Relaxed structures: V2Ti2O7

In V2Ti2O7, one Ti atom in 6 was replaced by Al, Fe or Nb. All runs used one cell of 33 atoms, in which the atoms and the lattice relaxed.

Al substituting for Ti in V2Ti2O7 (C2/m), 1 in 6, spin-polarized, relaxed in r2SCAN:
33
Lattice="-5.3437 0 -4.9908 -3.8582 4.2455 5.021 3.8582 4.2455 -5.021" pbc="T T T"
Al -0.182 4.246 -8.116
O -1.859 4.246 -7.654
Ti -3.445 4.246 -7.044
O 0.521 4.246 -6.436
O -3.494 2.681 -6.058
O -3.494 5.81 -6.058
V -2.317 1.616 -4.979
V -2.317 6.875 -4.979
V -5.332 2.663 -4.934
V -5.332 5.828 -4.934
O -4.072 1.558 -4.025
O -4.072 6.933 -4.025
O -1.125 2.709 -3.935
O -1.125 5.782 -3.935
O 0.972 4.246 -3.806
O -5.021 4.246 -3.625
Ti -1.005 4.246 -2.966
O -2.597 4.246 -2.175
Ti -4.334 4.246 -1.884
O -6.382 4.246 -1.236
O -0.156 4.246 -1.217
O -1.274 1.52 -0.995
O -1.274 6.971 -0.995
O -4.37 2.65 -0.944
O -4.37 5.841 -0.944
V -3.025 1.563 -0.058
V -3.025 6.928 -0.058
O -1.741 2.714 1.004
O -1.741 5.777 1.004
O -6.012 4.246 1.271
Ti -1.796 4.246 2.014
O -3.521 4.246 2.378
Ti -5.199 4.246 3.003

Al substituting for Ti in V2Ti2O7 (C2/m), 1 in 6, spin-polarized, relaxed in PBEsol:
33
Lattice="-5.2822 0 -4.9707 -3.8164 4.2592 5.0035 3.8164 4.2592 -5.0035" pbc="T T T"
Al -0.16 4.259 -8.057
O -1.807 4.259 -7.507
Ti -3.418 4.259 -6.969
O 0.518 4.259 -6.323
O -3.481 2.698 -5.968
O -3.481 5.82 -5.968
V -2.292 1.583 -4.95
V -2.292 6.936 -4.95
V -5.263 2.678 -4.938
V -5.263 5.84 -4.938
O -4.032 1.541 -4.017
O -1.034 2.7 -3.99
O -1.034 5.818 -3.99
O -4.032 6.978 -4.017
O -5.016 4.259 -3.678
O 1.017 4.259 -3.747
Ti -0.957 4.259 -3.009
O -2.623 4.259 -2.423
Ti -4.304 4.259 -1.904
O -6.333 4.259 -1.233
O -0.215 4.259 -1.243
O -1.231 1.546 -0.955
O -1.231 6.972 -0.955
O -4.279 2.698 -0.943
O -4.279 5.821 -0.943
V -3.035 1.556 -0.024
V -3.035 6.963 -0.024
O -1.772 2.7 0.976
O -1.772 5.818 0.976
O -5.931 4.259 1.326
Ti -1.773 4.259 1.956
O -3.481 4.259 2.378
Ti -5.118 4.259 3.063

Fe substituting for Ti in V2Ti2O7 (C2/m), 1 in 6, spin-polarized, relaxed in r2SCAN:
33
Lattice="-5.3468 0 -4.9993 -3.8805 4.2703 5.0524 3.8805 4.2703 -5.0524" pbc="T T T"
Fe -0.194 4.27 -8.064
O -1.783 4.27 -7.249
Ti -3.477 4.27 -6.929
O 0.661 4.27 -6.223
O -3.558 2.646 -6.028
O -3.558 5.894 -6.028
V -2.274 1.585 -5.057
V -2.274 6.956 -5.057
V -5.342 2.64 -4.96
V -5.342 5.901 -4.96
O -4.137 1.615 -3.969
O -0.987 2.762 -4.017
O -0.987 5.778 -4.017
O -4.137 6.926 -3.969
O -5.13 4.27 -3.718
O 1.09 4.27 -3.643
Ti -0.962 4.27 -2.963
O -2.659 4.27 -2.445
Ti -4.372 4.27 -1.979
O -6.478 4.27 -1.345
O -0.204 4.27 -1.202
O -1.13 1.53 -1.075
O -1.13 7.01 -1.075
O -4.399 2.754 -0.955
O -4.399 5.786 -0.955
V -3.137 1.56 0.06
V -3.137 6.981 0.06
O -1.774 2.668 0.955
O -1.774 5.872 0.955
O -6.025 4.27 1.257
Ti -1.836 4.27 1.919
O -3.574 4.27 2.161
Ti -5.149 4.27 3.029

Fe substituting for Ti in V2Ti2O7 (C2/m), 1 in 6, spin-polarized, relaxed in PBEsol:
33
Lattice="-5.1943 0 -5.0079 -3.7913 4.2446 5.0841 3.7913 4.2446 -5.0841" pbc="T T T"
Fe -0.009 4.245 -8.082
O -1.671 4.245 -7.501
Ti -3.291 4.245 -7.003
O 0.513 4.245 -6.19
O -3.389 2.659 -6.03
O -3.389 5.83 -6.03
V -2.2 1.564 -5.063
V -2.2 6.926 -5.063
V -5.174 2.632 -4.956
V -5.174 5.857 -4.956
O -4.005 1.565 -4.075
O -4.005 6.924 -4.075
O -0.981 2.703 -4.044
O -0.981 5.786 -4.044
O -4.961 4.245 -3.743
O 1.07 4.245 -3.73
Ti -0.905 4.245 -3.007
O -2.59 4.245 -2.486
Ti -4.268 4.245 -1.955
O -6.282 4.245 -1.3
O -0.188 4.245 -1.247
O -1.222 1.557 -1.015
O -1.222 6.932 -1.015
O -4.226 2.722 -0.921
O -4.226 5.767 -0.921
V -3.025 1.546 0.07
V -3.025 6.943 0.07
O -1.745 2.653 1
O -1.745 5.836 1
O -5.812 4.245 1.217
Ti -1.843 4.245 1.97
O -3.512 4.245 2.399
Ti -5.218 4.245 3.088

Nb substituting for Ti in V2Ti2O7 (C2/m), 1 in 6, spin-polarized, relaxed in r2SCAN:
33
Lattice="-5.4543 0 -5.0449 -3.9214 4.2823 5.0573 3.9214 4.2823 -5.0573" pbc="T T T"
Nb -0.278 4.282 -8.12
O -2.055 4.282 -7.795
Ti -3.723 4.282 -7.023
O 0.48 4.282 -6.368
O -3.549 2.737 -6.091
O -3.549 5.827 -6.091
V -2.269 1.626 -5.071
V -2.269 6.939 -5.071
O -4.132 1.605 -4.019
O -1.061 2.71 -3.986
O -1.061 5.854 -3.986
O -4.132 6.96 -4.019
O 0.976 4.282 -3.789
O -5.186 4.282 -3.697
Ti -1.057 4.282 -3.058
O -2.714 4.282 -2.415
Ti -4.427 4.282 -1.966
O -6.461 4.282 -1.289
O -0.225 4.282 -1.318
O -1.329 1.519 -0.998
O -4.41 2.681 -1.013
O -4.41 5.883 -1.013
O -1.329 7.045 -0.998
V -3.085 1.603 0.014
V -0.028 2.704 0.001
V -0.028 5.86 0.001
V -3.085 6.962 0.014
O -1.833 2.748 1.024
O -1.833 5.817 1.024
O -6.012 4.282 1.284
Ti -1.789 4.282 2.019
O -3.495 4.282 2.577
Ti -5.187 4.282 3.039

Nb substituting for Ti in V2Ti2O7 (C2/m), 1 in 6, spin-polarized, relaxed in PBEsol:
33
Lattice="-5.3666 0 -5.036 -3.8475 4.2987 5.0367 3.8475 4.2987 -5.0367" pbc="T T T"
Nb -0.257 4.299 -8.079
O -1.979 4.299 -7.542
Ti -3.706 4.299 -6.952
O 0.509 4.299 -6.289
O -3.557 2.73 -5.999
O -3.557 5.867 -5.999
V -2.246 1.578 -5.079
V -2.246 7.02 -5.079
O -1.015 2.727 -4.058
O -1.015 5.87 -4.058
O -4.104 1.594 -4.011
O -4.104 7.004 -4.011
O -5.121 4.299 -3.765
O 1.032 4.299 -3.744
Ti -1.021 4.299 -3.113
O -2.711 4.299 -2.582
Ti -4.369 4.299 -1.976
O -6.398 4.299 -1.303
O -0.319 4.299 -1.308
O -1.257 1.557 -0.979
O -4.311 2.73 -0.994
O -4.311 5.867 -0.994
O -1.257 7.04 -0.979
V -3.045 1.586 0.029
V -0.003 2.744 -0.035
V -0.003 5.853 -0.035
V -3.045 7.012 0.029
O -1.797 2.727 1.005
O -1.797 5.87 1.005
O -5.878 4.299 1.285
Ti -1.752 4.299 1.951
O -3.441 4.299 2.527
Ti -5.099 4.299 3.076
